Relaxed structures: Mg2Cd3S4Te

One point defect at a time was put into Mg2Cd3S4Te: Mg vacancy (next to 1 S and 3 Te); Cd-on-Mg antisite (next to 1 S and 3 Te); Mg interstitial. The perfect cell has 40 atoms. Its lattice was held, and the atoms relaxed.

Mg2Cd3S4Te (R3m), relaxed in r2SCAN+D3(BJ)-ATM:
{"group": "R3m", "cell": {"a": 4.184, "c": 51.39}, "sites": [["Cd", "3a", 0, 0, 0.1988], ["Cd", "3a", 0, 0, 0.4016], ["Cd", "3a", 0, 0, 0.8001], ["Mg", "3a", 0, 0, 0.0051], ["Mg", "3a", 0, 0, 0.5947], ["S", "3a", 0, 0, 0.0524], ["S", "3a", 0, 0, 0.2482], ["S", "3a", 0, 0, 0.451], ["S", "3a", 0, 0, 0.8494], ["Te", "3a", 0, 0, 0.6487]]}

A neutral Mg vacancy (next to 1 S and 3 Te) in Mg2Cd3S4Te (R3m), 40-atom cell, spin-polarized, relaxed in r2SCAN:
{"group": "R3m", "cell": {"a": 8.404, "c": 51.61}, "sites": [["Cd", "3a", 0, 0, 0.2008], ["Cd", "3a", 0, 0, 0.5982], ["Cd", "3a", 0, 0, 0.8011], ["Cd", "9b", 0.0009, 0.5004, 0.8018], ["Cd", "9b", 0.0165, 0.5082, 0.5989], ["Cd", "9b", 0.1674, 0.3347, 0.5335], ["Mg", "3a", 0, 0, 0.4065], ["Mg", "9b", 0.1671, 0.3342, 0.327], ["Mg", "9b", 0.1672, 0.3343, 0.7386], ["S", "3a", 0, 0, 0.1509], ["S", "3a", 0, 0, 0.5487], ["S", "3a", 0, 0, 0.7511], ["S", "3a", 0, 0, 0.9506], ["S", "9b", 0.0003, 0.5001, 0.5491], ["S", "9b", 0.0004, 0.5002, 0.7519], ["S", "9b", 0.0015, 0.5008, 0.947], ["S", "9b", 0.167, 0.334, 0.4837], ["Te", "3a", 0, 0, 0.3518], ["Te", "9b", 0.1822, 0.3644, 0.6837]]}

A neutral Mg vacancy (next to 1 S and 3 Te) in Mg2Cd3S4Te (R3m), 40-atom cell, spin-polarized, relaxed in PBEsol:
{"group": "R3m", "cell": {"a": 8.339, "c": 51.307}, "sites": [["Cd", "3a", 0, 0, 0.1991], ["Cd", "3a", 0, 0, 0.402], ["Cd", "3a", 0, 0, 0.799], ["Cd", "9b", 0.0016, 0.5008, 0.7999], ["Cd", "9b", 0.1673, 0.3346, 0.5314], ["Cd", "9b", 0.1753, 0.3506, 0.7345], ["Mg", "3a", 0, 0, 0.5929], ["Mg", "9b", 0.0016, 0.5008, 0.595], ["Mg", "9b", 0.0048, 0.5024, 0.0063], ["S", "3a", 0, 0, 0.0488], ["S", "3a", 0, 0, 0.2491], ["S", "3a", 0, 0, 0.4514], ["S", "3a", 0, 0, 0.8487], ["S", "9b", 0.0011, 0.5005, 0.8495], ["S", "9b", 0.167, 0.334, 0.7841], ["S", "9b", 0.1672, 0.3343, 0.5811], ["S", "9b", 0.1674, 0.3348, 0.3866], ["Te", "3a", 0, 0, 0.6479], ["Te", "9b", 0.0461, 0.5231, 0.6501]]}

A neutral Mg vacancy (next to 1 S and 3 Te) in Mg2Cd3S4Te (R3m), 40-atom cell, spin-polarized, relaxed in r2SCAN+D3(BJ)-ATM:
{"group": "R3m", "cell": {"a": 8.369, "c": 51.39}, "sites": [["Cd", "3a", 0, 0, 0.1992], ["Cd", "3a", 0, 0, 0.4018], ["Cd", "3a", 0, 0, 0.799], ["Cd", "9b", 0.0016, 0.5008, 0.7999], ["Cd", "9b", 0.1673, 0.3345, 0.5316], ["Cd", "9b", 0.1752, 0.3505, 0.7343], ["Mg", "3a", 0, 0, 0.5934], ["Mg", "9b", 0.0013, 0.5006, 0.5949], ["Mg", "9b", 0.0017, 0.5008, 0.0063], ["S", "3a", 0, 0, 0.0488], ["S", "3a", 0, 0, 0.2492], ["S", "3a", 0, 0, 0.4514], ["S", "3a", 0, 0, 0.8489], ["S", "9b", 0.0009, 0.5005, 0.8497], ["S", "9b", 0.167, 0.3339, 0.7841], ["S", "9b", 0.167, 0.334, 0.5815], ["S", "9b", 0.1675, 0.3349, 0.3863], ["Te", "3a", 0, 0, 0.6481], ["Te", "9b", 0.0347, 0.5174, 0.6498]]}

A neutral Mg vacancy (next to 1 S and 3 Te) in Mg2Cd3S4Te (R3m), 40-atom cell, spin-polarized, relaxed in HSE06:
{"group": "R3m", "cell": {"a": 8.407, "c": 51.689}, "sites": [["Cd", "3a", 0, 0, 0.2006], ["Cd", "3a", 0, 0, 0.5984], ["Cd", "3a", 0, 0, 0.8011], ["Cd", "9b", 0.0007, 0.5004, 0.8017], ["Cd", "9b", 0.0153, 0.5077, 0.5988], ["Cd", "9b", 0.1673, 0.3346, 0.5335], ["Mg", "3a", 0, 0, 0.4063], ["Mg", "9b", 0.0011, 0.5005, 0.9938], ["Mg", "9b", 0.1673, 0.3346, 0.7386], ["S", "3a", 0, 0, 0.1508], ["S", "3a", 0, 0, 0.5489], ["S", "3a", 0, 0, 0.7511], ["S", "3a", 0, 0, 0.95], ["S", "9b", 0.0001, 0.5, 0.5491], ["S", "9b", 0.0003, 0.5002, 0.7519], ["S", "9b", 0.0014, 0.5007, 0.9472], ["S", "9b", 0.167, 0.334, 0.4837], ["Te", "3a", 0, 0, 0.3519], ["Te", "9b", 0.1821, 0.3643, 0.6838]]}

A neutral Cd-on-Mg antisite (next to 1 S and 3 Te) in Mg2Cd3S4Te (R3m), 40-atom cell, relaxed in r2SCAN:
{"group": "R3m", "cell": {"a": 8.404, "c": 51.61}, "sites": [["Cd", "3a", 0, 0, 0.1997], ["Cd", "3a", 0, 0, 0.5983], ["Cd", "3a", 0, 0, 0.8016], ["Cd", "3a", 0, 0, 0.996], ["Cd", "9b", 0.0001, 0.5, 0.5981], ["Cd", "9b", 0.0002, 0.5001, 0.2], ["Cd", "9b", 0.1668, 0.3337, 0.1346], ["Mg", "3a", 0, 0, 0.4053], ["Mg", "9b", 0.0003, 0.5001, 0.4057], ["Mg", "9b", 0.0018, 0.5009, 0.9946], ["S", "3a", 0, 0, 0.1503], ["S", "3a", 0, 0, 0.549], ["S", "3a", 0, 0, 0.7522], ["S", "3a", 0, 0, 0.9466], ["S", "9b", 0.0003, 0.5002, 0.9474], ["S", "9b", 0.0004, 0.5002, 0.1506], ["S", "9b", 0.1668, 0.3336, 0.0852], ["S", "9b", 0.1669, 0.3338, 0.8821], ["Te", "3a", 0, 0, 0.3512], ["Te", "9b", 0.0086, 0.5043, 0.3518]]}

A neutral Cd-on-Mg antisite (next to 1 S and 3 Te) in Mg2Cd3S4Te (R3m), 40-atom cell, relaxed in PBEsol:
{"group": "R3m", "cell": {"a": 8.339, "c": 51.307}, "sites": [["Cd", "3a", 0, 0, 0.0039], ["Cd", "3a", 0, 0, 0.1982], ["Cd", "3a", 0, 0, 0.4021], ["Cd", "3a", 0, 0, 0.8002], ["Cd", "9b", 0.0001, 0.5001, 0.1984], ["Cd", "9b", 0.1667, 0.3335, 0.1335], ["Cd", "9b", 0.1673, 0.3345, 0.7355], ["Mg", "3a", 0, 0, 0.5944], ["Mg", "9b", 0.1668, 0.3336, 0.9274], ["Mg", "9b", 0.1677, 0.3354, 0.3392], ["S", "3a", 0, 0, 0.0532], ["S", "3a", 0, 0, 0.2475], ["S", "3a", 0, 0, 0.4512], ["S", "3a", 0, 0, 0.8494], ["S", "9b", 0.0001, 0.5, 0.4514], ["S", "9b", 0.0002, 0.5001, 0.2477], ["S", "9b", 0.1668, 0.3336, 0.1827], ["S", "9b", 0.1668, 0.3337, 0.3866], ["Te", "3a", 0, 0, 0.6485], ["Te", "9b", 0.1711, 0.3422, 0.9814]]}

A neutral Cd-on-Mg antisite (next to 1 S and 3 Te) in Mg2Cd3S4Te (R3m), 40-atom cell, relaxed in r2SCAN+D3(BJ)-ATM:
{"group": "R3m", "cell": {"a": 8.369, "c": 51.39}, "sites": [["Cd", "3a", 0, 0, 0.0041], ["Cd", "3a", 0, 0, 0.1984], ["Cd", "3a", 0, 0, 0.4016], ["Cd", "3a", 0, 0, 0.8004], ["Cd", "9b", 0.0001, 0.5001, 0.4019], ["Cd", "9b", 0.0004, 0.5002, 0.1987], ["Cd", "9b", 0.1668, 0.3335, 0.1334], ["Mg", "3a", 0, 0, 0.5947], ["Mg", "9b", 0.1668, 0.3335, 0.9276], ["Mg", "9b", 0.1675, 0.335, 0.3387], ["S", "3a", 0, 0, 0.0535], ["S", "3a", 0, 0, 0.2478], ["S", "3a", 0, 0, 0.451], ["S", "3a", 0, 0, 0.8497], ["S", "9b", 0.0003, 0.5002, 0.2482], ["S", "9b", 0.0006, 0.5003, 0.4513], ["S", "9b", 0.1668, 0.3336, 0.386], ["S", "9b", 0.1668, 0.3337, 0.1827], ["Te", "3a", 0, 0, 0.6487], ["Te", "9b", 0.171, 0.3419, 0.9815]]}

A neutral Cd-on-Mg antisite (next to 1 S and 3 Te) in Mg2Cd3S4Te (R3m), 40-atom cell, relaxed in HSE06:
{"group": "R3m", "cell": {"a": 8.407, "c": 51.689}, "sites": [["Cd", "3a", 0, 0, 0.1996], ["Cd", "3a", 0, 0, 0.5984], ["Cd", "3a", 0, 0, 0.8015], ["Cd", "3a", 0, 0, 0.9961], ["Cd", "9b", 0.0002, 0.5001, 0.1999], ["Cd", "9b", 0.0002, 0.5001, 0.5981], ["Cd", "9b", 0.1668, 0.3337, 0.1346], ["Mg", "3a", 0, 0, 0.4052], ["Mg", "9b", 0.0004, 0.5002, 0.4056], ["Mg", "9b", 0.0016, 0.5008, 0.9946], ["S", "3a", 0, 0, 0.1503], ["S", "3a", 0, 0, 0.5491], ["S", "3a", 0, 0, 0.7522], ["S", "3a", 0, 0, 0.9468], ["S", "9b", 0.0003, 0.5002, 0.9474], ["S", "9b", 0.0003, 0.5002, 0.1506], ["S", "9b", 0.1668, 0.3336, 0.0852], ["S", "9b", 0.1669, 0.3338, 0.8822], ["Te", "3a", 0, 0, 0.3512], ["Te", "9b", 0.0088, 0.5044, 0.3518]]}

A neutral Mg interstitial in Mg2Cd3S4Te (R3m), 40-atom cell, relaxed in r2SCAN (doubtful: the cell, or its vacuum, may be too small for this result):
{"group": "R3m", "cell": {"a": 8.404, "c": 51.61}, "sites": [["Cd", "3a", 0, 0, 0.1019], ["Cd", "3a", 0, 0, 0.3083], ["Cd", "3a", 0, 0, 0.7025], ["Cd", "9b", 0.0023, 0.5012, 0.7038], ["Cd", "9b", 0.1674, 0.3348, 0.6403], ["Cd", "9b", 0.1703, 0.3405, 0.4335], ["Mg", "3a", 0, 0, 0.2067], ["Mg", "3a", 0, 0, 0.4919], ["Mg", "3a", 0, 0, 0.9109], ["Mg", "9b", 0.0111, 0.5055, 0.4972], ["Mg", "9b", 0.1744, 0.3487, 0.2459], ["S", "3a", 0, 0, 0.0532], ["S", "3a", 0, 0, 0.2536], ["S", "3a", 0, 0, 0.4468], ["S", "3a", 0, 0, 0.653], ["S", "9b", 0.001, 0.5005, 0.4513], ["S", "9b", 0.0012, 0.5006, 0.6541], ["S", "9b", 0.1676, 0.3352, 0.3848], ["S", "9b", 0.168, 0.3361, 0.5893], ["Te", "3a", 0, 0, 0.8566], ["Te", "9b", 0.1741, 0.3481, 0.1884]]}

A neutral Mg interstitial in Mg2Cd3S4Te (R3m), 40-atom cell, relaxed in PBEsol (doubtful: the cell, or its vacuum, may be too small for this result):
{"group": "R3m", "cell": {"a": 8.339, "c": 51.307}, "sites": [["Cd", "3a", 0, 0, 0.1919], ["Cd", "3a", 0, 0, 0.3982], ["Cd", "3a", 0, 0, 0.7978], ["Cd", "9b", 0.0021, 0.501, 0.193], ["Cd", "9b", 0.0092, 0.5046, 0.4], ["Cd", "9b", 0.1676, 0.3351, 0.1293], ["Mg", "3a", 0, 0, 0.0101], ["Mg", "3a", 0, 0, 0.293], ["Mg", "3a", 0, 0, 0.589], ["Mg", "9b", 0.0139, 0.5069, 0.5872], ["Mg", "9b", 0.1713, 0.3426, 0.336], ["S", "3a", 0, 0, 0.0555], ["S", "3a", 0, 0, 0.245], ["S", "3a", 0, 0, 0.4469], ["S", "3a", 0, 0, 0.847], ["S", "9b", 0.003, 0.5015, 0.4487], ["S", "9b", 0.0032, 0.5016, 0.2434], ["S", "9b", 0.1669, 0.3338, 0.3824], ["S", "9b", 0.1672, 0.3344, 0.1788], ["Te", "3a", 0, 0, 0.6432], ["Te", "9b", 0.0195, 0.5098, 0.6447]]}

A neutral Mg interstitial in Mg2Cd3S4Te (R3m), 40-atom cell, relaxed in r2SCAN+D3(BJ)-ATM (doubtful: the cell, or its vacuum, may be too small for this result):
{"group": "R3m", "cell": {"a": 8.369, "c": 51.39}, "sites": [["Cd", "3a", 0, 0, 0.3098], ["Cd", "3a", 0, 0, 0.7042], ["Cd", "3a", 0, 0, 0.9101], ["Cd", "9b", 0.0018, 0.5009, 0.7054], ["Cd", "9b", 0.0077, 0.5039, 0.912], ["Cd", "9b", 0.1679, 0.3357, 0.6417], ["Mg", "3a", 0, 0, 0.1013], ["Mg", "3a", 0, 0, 0.5205], ["Mg", "3a", 0, 0, 0.8056], ["Mg", "9b", 0.0151, 0.5075, 0.0996], ["Mg", "9b", 0.172, 0.344, 0.8482], ["S", "3a", 0, 0, 0.3593], ["S", "3a", 0, 0, 0.5657], ["S", "3a", 0, 0, 0.7585], ["S", "3a", 0, 0, 0.9589], ["S", "9b", 0.0022, 0.5011, 0.9608], ["S", "9b", 0.0029, 0.5015, 0.7563], ["S", "9b", 0.1672, 0.3343, 0.8941], ["S", "9b", 0.1672, 0.3344, 0.6914], ["Te", "3a", 0, 0, 0.1555], ["Te", "9b", 0.016, 0.508, 0.157]]}

A neutral Mg interstitial in Mg2Cd3S4Te (R3m), 40-atom cell, relaxed in HSE06 (doubtful: the cell, or its vacuum, may be too small for this result):
{"group": "R3m", "cell": {"a": 8.407, "c": 51.689}, "sites": [["Cd", "3a", 0, 0, 0.0902], ["Cd", "3a", 0, 0, 0.2962], ["Cd", "3a", 0, 0, 0.6902], ["Cd", "9b", 0.0021, 0.501, 0.6919], ["Cd", "9b", 0.1676, 0.3351, 0.6276], ["Cd", "9b", 0.1709, 0.3418, 0.4214], ["Mg", "3a", 0, 0, 0.1954], ["Mg", "3a", 0, 0, 0.4785], ["Mg", "3a", 0, 0, 0.898], ["Mg", "9b", 0.008, 0.504, 0.4853], ["Mg", "9b", 0.1738, 0.3477, 0.233], ["S", "3a", 0, 0, 0.0413], ["S", "3a", 0, 0, 0.2431], ["S", "3a", 0, 0, 0.4333], ["S", "3a", 0, 0, 0.6408], ["S", "9b", 0.0009, 0.5004, 0.4392], ["S", "9b", 0.0025, 0.5012, 0.6423], ["S", "9b", 0.1679, 0.3358, 0.5772], ["S", "9b", 0.1681, 0.3362, 0.3726], ["Te", "3a", 0, 0, 0.844], ["Te", "9b", 0.1749, 0.3498, 0.1762]]}
